Relaxed structures: HfSnPtS6

In HfSnPtS6, one Sn atom in 4 was replaced by Ti, Ge or Pb. All runs used one cell of 36 atoms, in which the atoms and the lattice relaxed.

HfSnPtS6 (P3m1), relaxed in HSE06+D3 (VASP):
{"group": "P3m1", "cell": {"a": 3.591, "c": 17.377}, "sites": [["Hf", "1a", 0, 0, 0.6577], ["Pt", "1a", 0, 0, 0.3341], ["S", "1b", "1/3", "2/3", 0.0928], ["S", "1b", "1/3", "2/3", 0.402], ["S", "1b", "1/3", "2/3", 0.7408], ["S", "1c", "2/3", "1/3", 0.2663], ["S", "1c", "2/3", "1/3", 0.5745], ["S", "1c", "2/3", "1/3", 0.9236], ["Sn", "1a", 0, 0, 0.0082]]}

HfSnPtS6 (P3m1), relaxed in rVV10 (our DFT code):
{"group": "P3m1", "cell": {"a": 3.672, "c": 16.855}, "sites": [["Hf", "1a", 0, 0, 0.3415], ["Pt", "1a", 0, 0, 0.6667], ["S", "1b", "1/3", "2/3", 0.0815], ["S", "1b", "1/3", "2/3", 0.4278], ["S", "1b", "1/3", "2/3", 0.7388], ["S", "1c", "2/3", "1/3", 0.2554], ["S", "1c", "2/3", "1/3", 0.5944], ["S", "1c", "2/3", "1/3", 0.9021], ["Sn", "1a", 0, 0, 0.9918]]}

Ti substituting for Sn in HfSnPtS6 (P3m1), 1 in 4, relaxed in HSE06+D3 (VASP):
{"group": "P3m1", "cell": {"a": 7.153, "c": 17.334}, "sites": [["Hf", "1a", 0, 0, 0.6584], ["Hf", "3d", 0.5, 0.0001, 0.6585], ["Pt", "1a", 0, 0, 0.3331], ["Pt", "3d", 0, 0.5, 0.3331], ["S", "1b", "1/3", "2/3", 0.2647], ["S", "1b", "1/3", "2/3", 0.5747], ["S", "1b", "1/3", "2/3", 0.9237], ["S", "1c", "2/3", "1/3", 0.092], ["S", "1c", "2/3", "1/3", 0.4016], ["S", "1c", "2/3", "1/3", 0.7422], ["S", "3d", 0.1625, 0.3249, 0.0915], ["S", "3d", 0.1666, 0.3333, 0.7421], ["S", "3d", 0.1666, 0.3333, 0.4015], ["S", "3d", 0.3175, 0.1588, 0.9258], ["S", "3d", 0.3333, 0.1667, 0.5747], ["S", "3d", 0.3334, 0.1667, 0.2647], ["Sn", "3d", 0.5013, 0.0027, 0.0062], ["Ti", "1a", 0, 0, 0.0153]]}

Ti substituting for Sn in HfSnPtS6 (P3m1), 1 in 4, relaxed in rVV10 (our DFT code):
{"group": "P3m1", "cell": {"a": 7.309, "c": 16.795}, "sites": [["Hf", "1a", 0, 0, 0.6591], ["Hf", "3d", 0.5001, 0.0002, 0.6594], ["Pt", "1a", 0, 0, 0.3319], ["Pt", "3d", 0, 0.5, 0.3322], ["S", "1b", "1/3", "2/3", 0.2592], ["S", "1b", "1/3", "2/3", 0.5722], ["S", "1b", "1/3", "2/3", 0.9177], ["S", "1c", "2/3", "1/3", 0.0974], ["S", "1c", "2/3", "1/3", 0.4054], ["S", "1c", "2/3", "1/3", 0.7464], ["S", "3d", 0.1623, 0.3246, 0.0963], ["S", "3d", 0.1666, 0.3332, 0.4052], ["S", "3d", 0.1666, 0.3332, 0.7462], ["S", "3d", 0.3123, 0.1562, 0.9215], ["S", "3d", "1/3", "1/6", 0.5722], ["S", "3d", 0.3337, 0.1669, 0.2592], ["Sn", "3d", 0.5027, 0.0055, 0.0037], ["Ti", "1a", 0, 0, 0.0229]]}

Ti substituting for Sn in HfSnPtS6 (P3m1), 1 in 4, relaxed in r2SCAN+D3(BJ) (our DFT code):
{"group": "P3m1", "cell": {"a": 7.187, "c": 16.961}, "sites": [["Hf", "1a", 0, 0, 0.6593], ["Hf", "3d", 0.5001, 0.0001, 0.6594], ["Pt", "1a", 0, 0, 0.3326], ["Pt", "3d", 0, 0.5, 0.3327], ["S", "1b", "1/3", "2/3", 0.2619], ["S", "1b", "1/3", "2/3", 0.5738], ["S", "1b", "1/3", "2/3", 0.9205], ["S", "1c", "2/3", "1/3", 0.094], ["S", "1c", "2/3", "1/3", 0.4036], ["S", "1c", "2/3", "1/3", 0.745], ["S", "3d", 0.163, 0.326, 0.0931], ["S", "3d", 0.1666, 0.3332, 0.7449], ["S", "3d", 0.1666, 0.3333, 0.4036], ["S", "3d", 0.317, 0.1585, 0.9232], ["S", "3d", 0.3333, 0.1667, 0.5737], ["S", "3d", 0.3334, 0.1667, 0.2619], ["Sn", "3d", 0.5018, 0.0036, 0.0049], ["Ti", "1a", 0, 0, 0.0173]]}

Ge substituting for Sn in HfSnPtS6 (P3m1), 1 in 4, relaxed in HSE06+D3 (VASP):
{"group": "P3m1", "cell": {"a": 7.144, "c": 17.322}, "sites": [["Ge", "1a", 0, 0, 0.008], ["Hf", "1a", 0, 0, 0.6584], ["Hf", "3d", 0.0001, 0.5, 0.6586], ["Pt", "1a", 0, 0, 0.3335], ["Pt", "3d", 0.5, 0.0001, 0.3334], ["S", "1b", "1/3", "2/3", 0.2647], ["S", "1b", "1/3", "2/3", 0.5748], ["S", "1b", "1/3", "2/3", 0.9233], ["S", "1c", "2/3", "1/3", 0.0926], ["S", "1c", "2/3", "1/3", 0.402], ["S", "1c", "2/3", "1/3", 0.7427], ["S", "3d", 0.1589, 0.3178, 0.0901], ["S", "3d", 0.1666, 0.3332, 0.7424], ["S", "3d", 0.1667, 0.3333, 0.402], ["S", "3d", 0.3178, 0.1589, 0.9259], ["S", "3d", 0.3334, 0.1667, 0.2649], ["S", "3d", 0.3336, 0.1668, 0.5747], ["Sn", "3d", 0, 0.5, 0.0079]]}

Ge substituting for Sn in HfSnPtS6 (P3m1), 1 in 4, relaxed in rVV10 (our DFT code):
{"group": "P3m1", "cell": {"a": 7.309, "c": 16.821}, "sites": [["Ge", "1a", 0, 0, 0.0082], ["Hf", "1a", 0, 0, 0.6591], ["Hf", "3d", 0.0001, 0.5, 0.6595], ["Pt", "1a", 0, 0, 0.3324], ["Pt", "3d", 0.5, 0.0001, 0.3323], ["S", "1b", "1/3", "2/3", 0.259], ["S", "1b", "1/3", "2/3", 0.5726], ["S", "1b", "1/3", "2/3", 0.9185], ["S", "1c", "2/3", "1/3", 0.0979], ["S", "1c", "2/3", "1/3", 0.4053], ["S", "1c", "2/3", "1/3", 0.7468], ["S", "3d", 0.1596, 0.3192, 0.0956], ["S", "3d", 0.1665, 0.333, 0.746], ["S", "3d", 0.1667, 0.3335, 0.4054], ["S", "3d", 0.3191, 0.1596, 0.921], ["S", "3d", 0.3334, 0.1667, 0.2597], ["S", "3d", 0.3338, 0.1669, 0.5724], ["Sn", "3d", 0, 0.5, 0.0082]]}

Ge substituting for Sn in HfSnPtS6 (P3m1), 1 in 4, relaxed in r2SCAN+D3(BJ) (our DFT code):
{"group": "P3m1", "cell": {"a": 7.179, "c": 17.008}, "sites": [["Ge", "1a", 0, 0, 0.0071], ["Hf", "1a", 0, 0, 0.6592], ["Hf", "3d", 0, 0.5, 0.6596], ["Pt", "1a", 0, 0, 0.3334], ["Pt", "3d", 0.5, 0.0001, 0.3333], ["S", "1b", "1/3", "2/3", 0.2622], ["S", "1b", "1/3", "2/3", 0.5741], ["S", "1b", "1/3", "2/3", 0.9204], ["S", "1c", "2/3", "1/3", 0.094], ["S", "1c", "2/3", "1/3", 0.4041], ["S", "1c", "2/3", "1/3", 0.7454], ["S", "3d", 0.1591, 0.3182, 0.0915], ["S", "3d", 0.1665, 0.3331, 0.7448], ["S", "3d", 0.1667, 0.3334, 0.4041], ["S", "3d", 0.3184, 0.1592, 0.9229], ["S", "3d", 0.3334, 0.1667, 0.2627], ["S", "3d", 0.3337, 0.1669, 0.574], ["Sn", "3d", 0, 0.5, 0.0072]]}

Pb substituting for Sn in HfSnPtS6 (P3m1), 1 in 4, relaxed in HSE06+D3 (VASP):
{"group": "P3m1", "cell": {"a": 7.202, "c": 17.33}, "sites": [["Hf", "1a", 0, 0, 0.6574], ["Hf", "3d", 0, 0.5, 0.6573], ["Pb", "1a", 0, 0, 0.0083], ["Pt", "1a", 0, 0, 0.3342], ["Pt", "3d", 0.5, 0, 0.3342], ["S", "1b", "1/3", "2/3", 0.2666], ["S", "1b", "1/3", "2/3", 0.5743], ["S", "1b", "1/3", "2/3", 0.9234], ["S", "1c", "2/3", "1/3", 0.0936], ["S", "1c", "2/3", "1/3", 0.4018], ["S", "1c", "2/3", "1/3", 0.7403], ["S", "3d", 0.1667, 0.3333, 0.4018], ["S", "3d", 0.1667, 0.3334, 0.7405], ["S", "3d", 0.1712, 0.3424, 0.0949], ["S", "3d", 0.3332, 0.1666, 0.5743], ["S", "3d", 0.3333, 0.1666, 0.2665], ["S", "3d", 0.3428, 0.1714, 0.922], ["Sn", "3d", 0.5, 0, 0.0085]]}

Pb substituting for Sn in HfSnPtS6 (P3m1), 1 in 4, relaxed in rVV10 (our DFT code):
{"group": "P3m1", "cell": {"a": 7.37, "c": 16.804}, "sites": [["Hf", "1a", 0, 0, 0.658], ["Hf", "3d", 0.0001, 0.5, 0.6577], ["Pb", "1a", 0, 0, 0.0082], ["Pt", "1a", 0, 0, 0.3332], ["Pt", "3d", 0.5001, 0.0002, 0.3332], ["S", "1b", "1/3", "2/3", 0.2613], ["S", "1b", "1/3", "2/3", 0.5714], ["S", "1b", "1/3", "2/3", 0.9189], ["S", "1c", "2/3", "1/3", 0.0996], ["S", "1c", "2/3", "1/3", 0.4054], ["S", "1c", "2/3", "1/3", 0.7433], ["S", "3d", 0.1667, 0.3334, 0.4053], ["S", "3d", 0.1668, 0.3336, 0.744], ["S", "3d", 0.1716, 0.3433, 0.1011], ["S", "3d", 0.3329, 0.1664, 0.5716], ["S", "3d", 0.3334, 0.1667, 0.2612], ["S", "3d", 0.3456, 0.1728, 0.917], ["Sn", "3d", 0.5001, 0.0001, 0.0092]]}

Pb substituting for Sn in HfSnPtS6 (P3m1), 1 in 4, relaxed in r2SCAN+D3(BJ) (our DFT code):
{"group": "P3m1", "cell": {"a": 7.238, "c": 17.007}, "sites": [["Hf", "1a", 0, 0, 0.6581], ["Hf", "3d", 0, 0.5, 0.658], ["Pb", "1a", 0, 0, 0.0078], ["Pt", "1a", 0, 0, 0.3341], ["Pt", "3d", 0.5, 0, 0.3341], ["S", "1b", "1/3", "2/3", 0.2644], ["S", "1b", "1/3", "2/3", 0.5732], ["S", "1b", "1/3", "2/3", 0.9206], ["S", "1c", "2/3", "1/3", 0.0952], ["S", "1c", "2/3", "1/3", 0.404], ["S", "1c", "2/3", "1/3", 0.7425], ["S", "3d", 0.1667, 0.3334, 0.404], ["S", "3d", 0.1667, 0.3335, 0.7427], ["S", "3d", 0.1716, 0.3431, 0.0967], ["S", "3d", 0.3332, 0.1666, 0.5733], ["S", "3d", 0.3333, 0.1666, 0.2643], ["S", "3d", 0.3436, 0.1718, 0.9191], ["Sn", "3d", 0.5, 0, 0.0079]]}
